Relaxed structures: MgCuAl2

One point defect at a time was put into MgCuAl2: Mg vacancy; Mg-on-Cu antisite; Al interstitial. The perfect cell has 32 atoms. Its lattice was held, and the atoms relaxed.

A neutral Mg-on-Cu antisite in MgCuAl2 (Cmcm), 32-atom cell, relaxed in r2SCAN:
{"group": "Fmm2", "cell": {"a": 7.99, "b": 14.071, "c": 18.462}, "sites": [["Al", "8c", 0, 0.0972, 0.4479], ["Al", "8c", 0, 0.0975, 0.9475], ["Al", "8c", 0, 0.1528, 0.8033], ["Al", "8c", 0, 0.16, 0.3092], ["Al", "16e", 0.228, 0.1023, 0.6944], ["Al", "16e", 0.2474, 0.1528, 0.5514], ["Cu", "4a", 0, 0, 0.736], ["Cu", "8b", 0.25, 0.25, 0.2665], ["Cu", "8c", 0, 0.2488, 0.0154], ["Cu", "8d", 0.2491, 0, 0.4844], ["Mg", "4a", 0, 0, 0.0854], ["Mg", "4a", 0, 0, 0.2335], ["Mg", "4a", 0, 0, 0.5902], ["Mg", "8b", 0.25, 0.25, 0.409], ["Mg", "8c", 0, 0.2356, 0.1583], ["Mg", "8d", 0.2395, 0, 0.8443]]}

A neutral Mg-on-Cu antisite in MgCuAl2 (Cmcm), 32-atom cell, relaxed in PBEsol:
{"group": "Fmm2", "cell": {"a": 7.96, "b": 14.094, "c": 18.458}, "sites": [["Al", "8c", 0, 0.0974, 0.4477], ["Al", "8c", 0, 0.0977, 0.9473], ["Al", "8c", 0, 0.1526, 0.8037], ["Al", "8c", 0, 0.1597, 0.3091], ["Al", "16e", 0.2276, 0.1027, 0.6942], ["Al", "16e", 0.2471, 0.1526, 0.5516], ["Cu", "4a", 0, 0, 0.7366], ["Cu", "8b", 0.25, 0.25, 0.2661], ["Cu", "8c", 0, 0.2487, 0.015], ["Cu", "8d", 0.2491, 0, 0.4849], ["Mg", "4a", 0, 0, 0.0858], ["Mg", "4a", 0, 0, 0.2337], ["Mg", "4a", 0, 0, 0.5906], ["Mg", "8b", 0.25, 0.25, 0.4086], ["Mg", "8c", 0, 0.2362, 0.1578], ["Mg", "8d", 0.2398, 0, 0.8448]]}

A neutral Al interstitial in MgCuAl2 (Cmcm), 32-atom cell, relaxed in r2SCAN:
33
Lattice="-7.9903 0 0 -3.9952 0 7.0356 3.9952 9.2309 0" pbc="T T T"
Cu -5.993 4.704 0.19
Al -3.876 3.258 0.315
Al -0.119 3.258 0.315
Al -1.998 7.819 0.448
Al 1.998 7.723 0.502
Mg -8.035 0.518 1.742
Mg -3.951 0.518 1.742
Al -5.993 2.643 1.72
Cu -1.998 2.531 1.774
Mg -1.998 5.171 1.834
Cu -3.979 7.151 1.853
Cu -0.017 7.151 1.853
Mg -5.993 5.307 2.495
Al -8.051 3.194 3.174
Al -3.934 3.194 3.174
Al -1.998 7.846 3.202
Al -5.993 7.924 3.206
Al -1.998 1.232 3.902
Al -5.993 1.208 3.966
Al -3.895 5.946 4.009
Al -0.1 5.946 4.009
Mg -1.998 3.843 4.985
Mg -5.993 3.923 5.235
Cu -7.98 1.912 5.285
Cu -4.006 1.912 5.285
Cu -5.993 6.553 5.273
Cu -1.998 6.523 5.394
Mg -3.963 8.541 5.369
Mg -0.032 8.541 5.369
Al -9.988 1.197 6.581
Al -5.993 1.239 6.665
Al -7.915 5.924 6.731
Al -4.071 5.924 6.731

A neutral Al interstitial in MgCuAl2 (Cmcm), 32-atom cell, relaxed in PBEsol:
33
Lattice="-7.9597 0 0 -3.9799 0 7.0472 3.9799 9.2288 0" pbc="T T T"
Cu -5.97 4.708 0.196
Al -3.857 3.26 0.306
Al -0.123 3.26 0.306
Al -1.99 7.823 0.447
Al 1.99 7.731 0.503
Al -5.97 2.636 1.717
Mg -8.002 0.51 1.754
Mg -3.938 0.51 1.754
Cu -1.99 2.517 1.771
Mg -1.99 5.159 1.831
Cu -3.962 7.139 1.86
Cu -0.018 7.139 1.86
Mg -5.97 5.302 2.501
Al -8.024 3.201 3.177
Al -3.916 3.201 3.177
Al -1.99 7.845 3.215
Al -5.97 7.923 3.216
Al -1.99 1.233 3.903
Al -5.97 1.208 3.965
Al -3.873 5.935 4.018
Al -0.107 5.935 4.018
Mg -1.99 3.845 5.005
Mg -5.97 3.93 5.245
Cu -7.948 1.919 5.288
Cu -3.991 1.919 5.288
Cu -5.97 6.56 5.279
Cu -1.99 6.531 5.414
Mg -3.949 8.546 5.369
Mg -0.031 8.546 5.369
Al -9.95 1.192 6.592
Al -5.97 1.229 6.678
Al -7.878 5.923 6.747
Al -4.061 5.923 6.747
